Relaxed structures: BN

One point defect at a time was put into a sheet of BN: B vacancy; N-on-B antisite; N vacancy. The perfect cell has 32 atoms. Its lattice was held, and the atoms relaxed.

A neutral N-on-B antisite in a sheet of BN, 32-atom cell, relaxed in PBEsol (GPAW):
32
Lattice="10.0146 0 0 -5.0073 8.6729 0 0 0 13" pbc="T T F"
N 10.001 0.005 6.044
N 2.491 1.451 6.447
N 7.496 1.451 6.447
N 4.994 5.786 6.447
B 2.466 0.013 6.509
B 7.522 0.013 6.509
N -0.014 1.401 6.502
N 4.994 1.449 6.486
B 1.233 2.148 6.509
B 8.754 2.148 6.509
B 3.741 2.173 6.47
B 6.246 2.173 6.47
N 3.741 3.619 6.486
N 6.247 3.619 6.486
B 4.994 4.342 6.47
B 3.761 6.526 6.509
B 6.226 6.526 6.509
N -3.812 7.98 6.502
N 3.785 7.98 6.502
B 4.994 0.005 6.551
N -1.259 3.604 6.579
N 1.232 3.604 6.579
B -0.014 4.337 6.599
B 2.49 4.342 6.551
B 7.498 4.342 6.551
N -2.527 5.799 6.579
N -0.014 5.787 6.614
N 2.5 5.799 6.579
B -1.269 6.512 6.599
B 1.242 6.512 6.599
N -1.281 7.957 6.579
N 1.254 7.957 6.579
